Tetragonal NaNiCrF6 from first principles

The starting structure is that of LiNiRhF6 (P42nm), with Rh replaced by Cr, and Li replaced by Na.

Method
VASP relaxed the atoms and the lattice in PBE+U, with PBE PAW potentials (F, Na_pv, Cr_pv, Ni_pv), a 520 eV cutoff, Gaussian smearing of 0.05 eV, U = 3.7 eV on Cr d, U = 6.2 eV on Ni d and 5×5×3 k-points along the computed cell's own vectors. r2SCAN was run once at that geometry, with no U, from the same starting spins. Its potential for Cr has the 3p shell in the core. The spins are collinear and spin–orbit coupling is left out, so no moment has an orbital part. An atom's moment is the part within a sphere round it, so the atoms' moments needn't add up to the cell's. In a test, such moments on V to Ni lay typically 0.2 to 0.4 μB from measured ordered moments. In a test, a search of spin orders like the one below ended with antiparallel spins for three in four known antiferromagnets, and with parallel ones for seven in eight ferromagnets.

Computing times, on virtual CPUs of a shared Intel Xeon server
Method | k-points | Work | Runs | Total CPU time
PBE+U (VASP) | 5×5×3 | 1 cell of 18 atoms, relaxed | 4 | 33 min
r2SCAN (VASP) | 5×5×3 | 1 cell of 18 atoms, fixed geometry | 1 | 24 min
A total includes any relaxation, mostly from another method's geometry, and further runs for band edges, spin states, other properties or references, whose cells and meshes can differ.

The PBE+U formation energy is against the pure elements, each relaxed by the same method but with no U on Cr or Ni. It includes the fitted corrections of Wang et al. (2021) that the Materials Project uses: −0.462 eV for each F, −1.999 eV for each Cr and −2.541 eV for each Ni. In a test on known compounds, such values lay typically 0.05 eV per atom from measured enthalpies, and over 0.18 in one case of ten. It doesn't show whether the crystal is stable against other compounds.

Structure
The crystal is tetragonal (P42nm). Its 18-atom cell in extended XYZ format, in Å:
18
Lattice="4.847 0 0 0 4.847 0 0 0 9.4919" pbc="T T T"
F 0.864 3.983 4.688
F 3.983 0.864 4.688
F 1.559 1.559 9.434
F 3.288 3.288 9.434
F 0.983 3.864 1.767
F 3.864 0.983 1.767
F 1.441 1.441 6.513
F 3.406 3.406 6.513
F 3.809 1.038 7.782
F 1.038 3.809 7.782
F 3.462 3.462 3.036
F 1.385 1.385 3.036
Na 2.424 2.424 4.735
Na 0 0 9.481
Cr 2.424 2.424 7.9
Cr 0 0 3.154
Ni 2.424 2.424 1.603
Ni 0 0 6.349

Spin moments in μB, in the same order of atoms:
PBE+U: 0.02 0.02 0.02 0.02 0.02 0.02 0.02 0.02 0.02 0.02 0.02 0.02 0.00 0.00 2.94 2.94 1.85 1.85
r2SCAN: 0.04 0.04 0.04 0.04 0.04 0.04 0.04 0.04 0.04 0.04 0.04 0.04 0.00 0.00 2.90 2.90 1.78 1.78

Results
Net spin moment of the 18-atom cell: PBE+U gives 10.00 μB, r2SCAN gives 10.00 μB
Formation energy: PBE+U gives −2.823 eV/atom
Volume: PBE+U gives 12.39 Å³ per atom

In PBE+U the state given has parallel spins, and a gap at the computed k-points. Its spins started with sizes of 4 μB on Cr and 3 μB on Ni. The crystal was first relaxed from a start with parallel spins, and two other patterns of signs were then tried at that geometry. The first state is the one given. The nearest other had antiparallel spins that cancel, and lay 8 meV per atom of Cr or Ni above it. So small a difference leaves the true order open. The relaxation kept the symmetry of the atoms and their starting spins. Any distortions of under 0.02 Å were then averaged out.